Relaxed structures: Cd2Zn4S3Se3

In Cd2Zn4S3Se3, one S atom in 12 (site 1 of 3) was replaced by P, Sb or Te. All runs used one cell of 48 atoms, in which the atoms and the lattice relaxed.

Cd2Zn4S3Se3 (P3m1), relaxed in r2SCAN (our DFT code):
{"group": "P3m1", "cell": {"a": 3.992, "c": 19.974}, "sites": [["Cd", "1b", "1/3", "2/3", 0.1775], ["Cd", "1b", "1/3", "2/3", 0.8354], ["S", "1a", 0, 0, 0.6204], ["S", "1b", "1/3", "2/3", 0.304], ["S", "1b", "1/3", "2/3", 0.962], ["Se", "1a", 0, 0, 0.119], ["Se", "1c", "2/3", "1/3", 0.4613], ["Se", "1c", "2/3", "1/3", 0.777], ["Zn", "1a", 0, 0, 0.5036], ["Zn", "1a", 0, 0, 0.9965], ["Zn", "1c", "2/3", "1/3", 0.3386], ["Zn", "1c", "2/3", "1/3", 0.6547]]}

Cd2Zn4S3Se3 (P3m1), relaxed in SG4 (VASP):
{"group": "P3m1", "cell": {"a": 3.966, "c": 19.841}, "sites": [["Cd", "1b", "1/3", "2/3", 0.178], ["Cd", "1b", "1/3", "2/3", 0.8358], ["S", "1a", 0, 0, 0.6206], ["S", "1b", "1/3", "2/3", 0.3043], ["S", "1b", "1/3", "2/3", 0.9622], ["Se", "1a", 0, 0, 0.1189], ["Se", "1c", "2/3", "1/3", 0.4612], ["Se", "1c", "2/3", "1/3", 0.7767], ["Zn", "1a", 0, 0, 0.5038], ["Zn", "1a", 0, 0, 0.9961], ["Zn", "1c", "2/3", "1/3", 0.3383], ["Zn", "1c", "2/3", "1/3", 0.6542]]}

Cd2Zn4S3Se3 (P3m1), relaxed in r2SCAN+rVV10 (our DFT code):
{"group": "P3m1", "cell": {"a": 3.971, "c": 19.905}, "sites": [["Cd", "1b", "1/3", "2/3", 0.1643], ["Cd", "1b", "1/3", "2/3", 0.8222], ["S", "1a", 0, 0, 0.3796], ["S", "1b", "1/3", "2/3", 0.0379], ["S", "1b", "1/3", "2/3", 0.6959], ["Se", "1a", 0, 0, 0.8812], ["Se", "1c", "2/3", "1/3", 0.2233], ["Se", "1c", "2/3", "1/3", 0.5388], ["Zn", "1a", 0, 0, 0.0036], ["Zn", "1a", 0, 0, 0.4964], ["Zn", "1c", "2/3", "1/3", 0.3454], ["Zn", "1c", "2/3", "1/3", 0.6614]]}

P substituting for S (site 1 of 3) in Cd2Zn4S3Se3 (P3m1), 1 in 12, spin-polarized, relaxed in r2SCAN (our DFT code):
{"group": "P3m1", "cell": {"a": 7.955, "c": 20.076}, "sites": [["Cd", "1a", 0, 0, 0.1763], ["Cd", "1a", 0, 0, 0.8399], ["Cd", "3d", 0.0006, 0.5003, 0.179], ["Cd", "3d", 0.0025, 0.5013, 0.8371], ["P", "1a", 0, 0, 0.9619], ["S", "1a", 0, 0, 0.3031], ["S", "1b", "1/3", "2/3", 0.619], ["S", "3d", 0.0003, 0.5002, 0.3047], ["S", "3d", 0.3338, 0.1669, 0.6201], ["S", "3d", 0.5003, 0.0007, 0.9624], ["Se", "1b", "1/3", "2/3", 0.1188], ["Se", "1c", "2/3", "1/3", 0.4612], ["Se", "1c", "2/3", "1/3", 0.7776], ["Se", "3d", 0.166, 0.332, 0.7756], ["Se", "3d", 0.1663, 0.3326, 0.4611], ["Se", "3d", 0.3367, 0.1683, 0.1189], ["Zn", "1b", "1/3", "2/3", 0.5028], ["Zn", "1b", "1/3", "2/3", 0.995], ["Zn", "1c", "2/3", "1/3", 0.3391], ["Zn", "1c", "2/3", "1/3", 0.6553], ["Zn", "3d", 0.166, 0.3321, 0.3391], ["Zn", "3d", 0.1672, 0.3344, 0.6541], ["Zn", "3d", 0.3238, 0.1619, 0.9942], ["Zn", "3d", 0.3337, 0.1669, 0.5039]]}

P substituting for S (site 1 of 3) in Cd2Zn4S3Se3 (P3m1), 1 in 12, spin-polarized, relaxed in PBEsol (our DFT code):
{"group": "P3m1", "cell": {"a": 7.899, "c": 19.932}, "sites": [["Cd", "1a", 0, 0, 0.1762], ["Cd", "1a", 0, 0, 0.8403], ["Cd", "3d", 0.0002, 0.5001, 0.1791], ["Cd", "3d", 0.0029, 0.5015, 0.8374], ["P", "1a", 0, 0, 0.9623], ["S", "1a", 0, 0, 0.3028], ["S", "1b", "1/3", "2/3", 0.6192], ["S", "3d", 0.0004, 0.5002, 0.3047], ["S", "3d", 0.3338, 0.1669, 0.6205], ["S", "3d", 0.5004, 0.0008, 0.9625], ["Se", "1b", "1/3", "2/3", 0.1189], ["Se", "1c", "2/3", "1/3", 0.461], ["Se", "1c", "2/3", "1/3", 0.778], ["Se", "3d", 0.1658, 0.3316, 0.7759], ["Se", "3d", 0.1662, 0.3325, 0.461], ["Se", "3d", 0.3368, 0.1684, 0.1188], ["Zn", "1b", "1/3", "2/3", 0.5028], ["Zn", "1b", "1/3", "2/3", 0.9947], ["Zn", "1c", "2/3", "1/3", 0.3386], ["Zn", "1c", "2/3", "1/3", 0.6554], ["Zn", "3d", 0.166, 0.3319, 0.3386], ["Zn", "3d", 0.1673, 0.3346, 0.6541], ["Zn", "3d", 0.3246, 0.1623, 0.9936], ["Zn", "3d", 0.3338, 0.1669, 0.504]]}

P substituting for S (site 1 of 3) in Cd2Zn4S3Se3 (P3m1), 1 in 12, spin-polarized, relaxed in r2SCAN+rVV10 (our DFT code):
{"group": "P3m1", "cell": {"a": 7.912, "c": 20.007}, "sites": [["Cd", "1a", 0, 0, 0.1764], ["Cd", "1a", 0, 0, 0.8399], ["Cd", "3d", 0.0006, 0.5003, 0.1793], ["Cd", "3d", 0.0027, 0.5013, 0.8374], ["P", "1a", 0, 0, 0.962], ["S", "1a", 0, 0, 0.303], ["S", "1b", "1/3", "2/3", 0.6189], ["S", "3d", 0.0004, 0.5002, 0.3049], ["S", "3d", 0.3338, 0.1669, 0.6201], ["S", "3d", 0.5004, 0.0008, 0.9625], ["Se", "1b", "1/3", "2/3", 0.1186], ["Se", "1c", "2/3", "1/3", 0.461], ["Se", "1c", "2/3", "1/3", 0.7775], ["Se", "3d", 0.166, 0.332, 0.7754], ["Se", "3d", 0.1662, 0.3325, 0.461], ["Se", "3d", 0.337, 0.1685, 0.1187], ["Zn", "1b", "1/3", "2/3", 0.5027], ["Zn", "1b", "1/3", "2/3", 0.995], ["Zn", "1c", "2/3", "1/3", 0.3391], ["Zn", "1c", "2/3", "1/3", 0.6553], ["Zn", "3d", 0.166, 0.3319, 0.339], ["Zn", "3d", 0.1673, 0.3345, 0.654], ["Zn", "3d", 0.3242, 0.1621, 0.9942], ["Zn", "3d", 0.3338, 0.1669, 0.5039]]}

P substituting for S (site 1 of 3) in Cd2Zn4S3Se3 (P3m1), 1 in 12, spin-polarized, relaxed in HSE06 (our DFT code):
{"group": "P3m1", "cell": {"a": 8.006, "c": 20.127}, "sites": [["Cd", "1a", 0, 0, 0.1757], ["Cd", "1a", 0, 0, 0.8397], ["Cd", "3d", 0.0006, 0.5003, 0.1782], ["Cd", "3d", 0.0022, 0.5011, 0.8368], ["P", "1a", 0, 0, 0.9617], ["S", "1a", 0, 0, 0.3024], ["S", "1b", "1/3", "2/3", 0.6195], ["S", "3d", 0.0003, 0.5002, 0.3039], ["S", "3d", 0.3337, 0.1669, 0.6205], ["S", "3d", 0.5001, 0.0003, 0.9619], ["Se", "1b", "1/3", "2/3", 0.1194], ["Se", "1c", "2/3", "1/3", 0.4611], ["Se", "1c", "2/3", "1/3", 0.7785], ["Se", "3d", 0.1661, 0.3321, 0.7767], ["Se", "3d", 0.1663, 0.3327, 0.4611], ["Se", "3d", 0.3366, 0.1683, 0.1195], ["Zn", "1b", "1/3", "2/3", 0.5029], ["Zn", "1b", "1/3", "2/3", 0.995], ["Zn", "1c", "2/3", "1/3", 0.3386], ["Zn", "1c", "2/3", "1/3", 0.6557], ["Zn", "3d", 0.1661, 0.3321, 0.3386], ["Zn", "3d", 0.1671, 0.3343, 0.6546], ["Zn", "3d", 0.3246, 0.1623, 0.9943], ["Zn", "3d", 0.3337, 0.1668, 0.5038]]}

Sb substituting for S (site 1 of 3) in Cd2Zn4S3Se3 (P3m1), 1 in 12, spin-polarized, relaxed in r2SCAN (our DFT code):
{"group": "P3m1", "cell": {"a": 8.011, "c": 20.127}, "sites": [["Cd", "1a", 0, 0, 0.1756], ["Cd", "1a", 0, 0, 0.824], ["Cd", "3d", 0.0006, 0.5003, 0.8356], ["Cd", "3d", 0.0028, 0.5014, 0.1812], ["S", "1a", 0, 0, 0.3026], ["S", "1b", "1/3", "2/3", 0.616], ["S", "3d", 0.0006, 0.5003, 0.3063], ["S", "3d", 0.001, 0.5005, 0.9624], ["S", "3d", 0.3341, 0.167, 0.6197], ["Sb", "1a", 0, 0, 0.9575], ["Se", "1b", "1/3", "2/3", 0.1208], ["Se", "1c", "2/3", "1/3", 0.4615], ["Se", "1c", "2/3", "1/3", 0.7776], ["Se", "3d", 0.1657, 0.3313, 0.4611], ["Se", "3d", 0.1711, 0.3421, 0.7728], ["Se", "3d", 0.3401, 0.17, 0.1221], ["Zn", "1b", "1/3", "2/3", 0.5005], ["Zn", "1b", "1/3", "2/3", 0.9987], ["Zn", "1c", "2/3", "1/3", 0.3398], ["Zn", "1c", "2/3", "1/3", 0.655], ["Zn", "3d", 0.1654, 0.3307, 0.3395], ["Zn", "3d", 0.1685, 0.3369, 0.652], ["Zn", "3d", 0.3342, 0.1671, 0.5037], ["Zn", "3d", 0.3514, 0.1757, 0.0004]]}

Sb substituting for S (site 1 of 3) in Cd2Zn4S3Se3 (P3m1), 1 in 12, spin-polarized, relaxed in PBEsol (our DFT code):
{"group": "P3m1", "cell": {"a": 7.954, "c": 19.975}, "sites": [["Cd", "1a", 0, 0, 0.1751], ["Cd", "1a", 0, 0, 0.8243], ["Cd", "3d", 0.0006, 0.5003, 0.8361], ["Cd", "3d", 0.0029, 0.5014, 0.1815], ["S", "1a", 0, 0, 0.302], ["S", "1b", "1/3", "2/3", 0.616], ["S", "3d", 0.0007, 0.5003, 0.3063], ["S", "3d", 0.0013, 0.5006, 0.9623], ["S", "3d", 0.334, 0.167, 0.6201], ["Sb", "1a", 0, 0, 0.9578], ["Se", "1b", "1/3", "2/3", 0.1209], ["Se", "1c", "2/3", "1/3", 0.4614], ["Se", "1c", "2/3", "1/3", 0.778], ["Se", "3d", 0.1655, 0.331, 0.4609], ["Se", "3d", 0.1712, 0.3425, 0.7732], ["Se", "3d", 0.3408, 0.1704, 0.122], ["Zn", "1b", "1/3", "2/3", 0.5003], ["Zn", "1b", "1/3", "2/3", 0.9983], ["Zn", "1c", "2/3", "1/3", 0.3393], ["Zn", "1c", "2/3", "1/3", 0.6551], ["Zn", "3d", 0.1652, 0.3303, 0.339], ["Zn", "3d", 0.1686, 0.3371, 0.652], ["Zn", "3d", 0.3342, 0.1671, 0.5039], ["Zn", "3d", 0.3517, 0.1759, 0]]}

Sb substituting for S (site 1 of 3) in Cd2Zn4S3Se3 (P3m1), 1 in 12, spin-polarized, relaxed in r2SCAN+rVV10 (our DFT code):
{"group": "P3m1", "cell": {"a": 7.967, "c": 20.057}, "sites": [["Cd", "1a", 0, 0, 0.1755], ["Cd", "1a", 0, 0, 0.8238], ["Cd", "3d", 0.0007, 0.5003, 0.8361], ["Cd", "3d", 0.0031, 0.5015, 0.1816], ["S", "1a", 0, 0, 0.3024], ["S", "1b", "1/3", "2/3", 0.6157], ["S", "3d", 0.0007, 0.5003, 0.3065], ["S", "3d", 0.0011, 0.5006, 0.9625], ["S", "3d", 0.3341, 0.1671, 0.6198], ["Sb", "1a", 0, 0, 0.9573], ["Se", "1b", "1/3", "2/3", 0.1206], ["Se", "1c", "2/3", "1/3", 0.4614], ["Se", "1c", "2/3", "1/3", 0.7776], ["Se", "3d", 0.1655, 0.3311, 0.4609], ["Se", "3d", 0.1714, 0.3428, 0.7726], ["Se", "3d", 0.3404, 0.1702, 0.122], ["Zn", "1b", "1/3", "2/3", 0.5002], ["Zn", "1b", "1/3", "2/3", 0.9985], ["Zn", "1c", "2/3", "1/3", 0.3397], ["Zn", "1c", "2/3", "1/3", 0.6551], ["Zn", "3d", 0.1652, 0.3304, 0.3395], ["Zn", "3d", 0.1685, 0.3371, 0.6518], ["Zn", "3d", 0.3343, 0.1671, 0.5039], ["Zn", "3d", 0.3513, 0.1757, 0.0004]]}

Te substituting for S (site 1 of 3) in Cd2Zn4S3Se3 (P3m1), 1 in 12, relaxed in r2SCAN (our DFT code):
{"group": "P3m1", "cell": {"a": 8.033, "c": 20.047}, "sites": [["Cd", "1a", 0, 0, 0.1762], ["Cd", "1a", 0, 0, 0.819], ["Cd", "3d", 0.001, 0.5005, 0.18], ["Cd", "3d", 0.5008, 0.0015, 0.8363], ["S", "1a", 0, 0, 0.3033], ["S", "1b", "1/3", "2/3", 0.6169], ["S", "3d", 0.0003, 0.5002, 0.3059], ["S", "3d", 0.0009, 0.5004, 0.9629], ["S", "3d", 0.3337, 0.1669, 0.6202], ["Se", "1b", "1/3", "2/3", 0.1212], ["Se", "1c", "2/3", "1/3", 0.4618], ["Se", "1c", "2/3", "1/3", 0.7776], ["Se", "3d", 0.1658, 0.3317, 0.4613], ["Se", "3d", 0.1724, 0.3448, 0.774], ["Se", "3d", 0.3374, 0.1687, 0.1218], ["Te", "1a", 0, 0, 0.957], ["Zn", "1b", "1/3", "2/3", 0.5008], ["Zn", "1b", "1/3", "2/3", 0.9993], ["Zn", "1c", "2/3", "1/3", 0.3395], ["Zn", "1c", "2/3", "1/3", 0.6547], ["Zn", "3d", 0.1657, 0.3315, 0.3391], ["Zn", "3d", 0.1684, 0.3368, 0.6525], ["Zn", "3d", 0.3339, 0.1669, 0.5036], ["Zn", "3d", 0.3539, 0.177, 0.9999]]}

Te substituting for S (site 1 of 3) in Cd2Zn4S3Se3 (P3m1), 1 in 12, relaxed in PBEsol (our DFT code):
{"group": "P3m1", "cell": {"a": 7.978, "c": 19.895}, "sites": [["Cd", "1a", 0, 0, 0.176], ["Cd", "1a", 0, 0, 0.8191], ["Cd", "3d", 0.001, 0.5005, 0.1802], ["Cd", "3d", 0.5009, 0.0018, 0.8366], ["S", "1a", 0, 0, 0.3029], ["S", "1b", "1/3", "2/3", 0.617], ["S", "3d", 0.0003, 0.5002, 0.3059], ["S", "3d", 0.0011, 0.5006, 0.9629], ["S", "3d", 0.3337, 0.1668, 0.6206], ["Se", "1b", "1/3", "2/3", 0.1214], ["Se", "1c", "2/3", "1/3", 0.4617], ["Se", "1c", "2/3", "1/3", 0.7778], ["Se", "3d", 0.1658, 0.3315, 0.4611], ["Se", "3d", 0.1726, 0.3453, 0.7743], ["Se", "3d", 0.3376, 0.1688, 0.1219], ["Te", "1a", 0, 0, 0.957], ["Zn", "1b", "1/3", "2/3", 0.5006], ["Zn", "1b", "1/3", "2/3", 0.9991], ["Zn", "1c", "2/3", "1/3", 0.339], ["Zn", "1c", "2/3", "1/3", 0.6546], ["Zn", "3d", 0.1657, 0.3313, 0.3386], ["Zn", "3d", 0.1684, 0.3368, 0.6524], ["Zn", "3d", 0.3339, 0.1669, 0.5037], ["Zn", "3d", 0.3542, 0.1771, 0.9997]]}

Te substituting for S (site 1 of 3) in Cd2Zn4S3Se3 (P3m1), 1 in 12, relaxed in SG4 (VASP):
{"group": "P3m1", "cell": {"a": 7.978, "c": 19.911}, "sites": [["Cd", "1a", 0, 0, 0.1762], ["Cd", "1a", 0, 0, 0.8187], ["Cd", "3d", 0.0009, 0.5004, 0.1806], ["Cd", "3d", 0.5011, 0.0022, 0.8368], ["S", "1a", 0, 0, 0.3032], ["S", "1b", "1/3", "2/3", 0.6168], ["S", "3d", 0.0003, 0.5002, 0.3063], ["S", "3d", 0.0014, 0.5007, 0.9631], ["S", "3d", 0.3336, 0.1668, 0.6206], ["Se", "1b", "1/3", "2/3", 0.1214], ["Se", "1c", "2/3", "1/3", 0.4618], ["Se", "1c", "2/3", "1/3", 0.7772], ["Se", "3d", 0.1657, 0.3314, 0.4612], ["Se", "3d", 0.173, 0.346, 0.7739], ["Se", "3d", 0.3378, 0.1689, 0.1217], ["Te", "1a", 0, 0, 0.9568], ["Zn", "1b", "1/3", "2/3", 0.5006], ["Zn", "1b", "1/3", "2/3", 0.9991], ["Zn", "1c", "2/3", "1/3", 0.3391], ["Zn", "1c", "2/3", "1/3", 0.6539], ["Zn", "3d", 0.1656, 0.3312, 0.3387], ["Zn", "3d", 0.1685, 0.3369, 0.652], ["Zn", "3d", 0.3339, 0.1669, 0.5039], ["Zn", "3d", 0.3543, 0.1772, 0.9996]]}

Te substituting for S (site 1 of 3) in Cd2Zn4S3Se3 (P3m1), 1 in 12, relaxed in r2SCAN+rVV10 (our DFT code):
{"group": "P3m1", "cell": {"a": 7.99, "c": 19.975}, "sites": [["Cd", "1a", 0, 0, 0.1764], ["Cd", "1a", 0, 0, 0.8186], ["Cd", "3d", 0.0011, 0.5006, 0.1804], ["Cd", "3d", 0.5008, 0.0016, 0.8367], ["S", "1a", 0, 0, 0.3033], ["S", "1b", "1/3", "2/3", 0.6166], ["S", "3d", 0.0003, 0.5002, 0.3061], ["S", "3d", 0.0011, 0.5006, 0.9631], ["S", "3d", 0.3337, 0.1669, 0.6203], ["Se", "1b", "1/3", "2/3", 0.1211], ["Se", "1c", "2/3", "1/3", 0.4618], ["Se", "1c", "2/3", "1/3", 0.7775], ["Se", "3d", 0.1657, 0.3315, 0.4612], ["Se", "3d", 0.1728, 0.3456, 0.7738], ["Se", "3d", 0.3375, 0.1687, 0.1217], ["Te", "1a", 0, 0, 0.9566], ["Zn", "1b", "1/3", "2/3", 0.5005], ["Zn", "1b", "1/3", "2/3", 0.9992], ["Zn", "1c", "2/3", "1/3", 0.3395], ["Zn", "1c", "2/3", "1/3", 0.6547], ["Zn", "3d", 0.1657, 0.3314, 0.339], ["Zn", "3d", 0.1685, 0.3369, 0.6523], ["Zn", "3d", 0.3339, 0.167, 0.5037], ["Zn", "3d", 0.3538, 0.1769, 0.9999]]}

Te substituting for S (site 1 of 3) in Cd2Zn4S3Se3 (P3m1), 1 in 12, relaxed in HSE06 (our DFT code):
{"group": "P3m1", "cell": {"a": 8.082, "c": 20.096}, "sites": [["Cd", "1a", 0, 0, 0.1754], ["Cd", "1a", 0, 0, 0.8196], ["Cd", "3d", 0.0008, 0.5004, 0.1792], ["Cd", "3d", 0.5007, 0.0015, 0.8358], ["S", "1a", 0, 0, 0.3025], ["S", "1b", "1/3", "2/3", 0.6175], ["S", "3d", 0.0003, 0.5002, 0.305], ["S", "3d", 0.0008, 0.5004, 0.9625], ["S", "3d", 0.3337, 0.1669, 0.6206], ["Se", "1b", "1/3", "2/3", 0.1218], ["Se", "1c", "2/3", "1/3", 0.4617], ["Se", "1c", "2/3", "1/3", 0.7786], ["Se", "3d", 0.1659, 0.3318, 0.4612], ["Se", "3d", 0.1719, 0.3438, 0.7752], ["Se", "3d", 0.3373, 0.1687, 0.1224], ["Te", "1a", 0, 0, 0.9575], ["Zn", "1b", "1/3", "2/3", 0.501], ["Zn", "1b", "1/3", "2/3", 0.9993], ["Zn", "1c", "2/3", "1/3", 0.3389], ["Zn", "1c", "2/3", "1/3", 0.6551], ["Zn", "3d", 0.1658, 0.3316, 0.3386], ["Zn", "3d", 0.1683, 0.3366, 0.6531], ["Zn", "3d", 0.3338, 0.1669, 0.5036], ["Zn", "3d", 0.3541, 0.177, 0.9998]]}
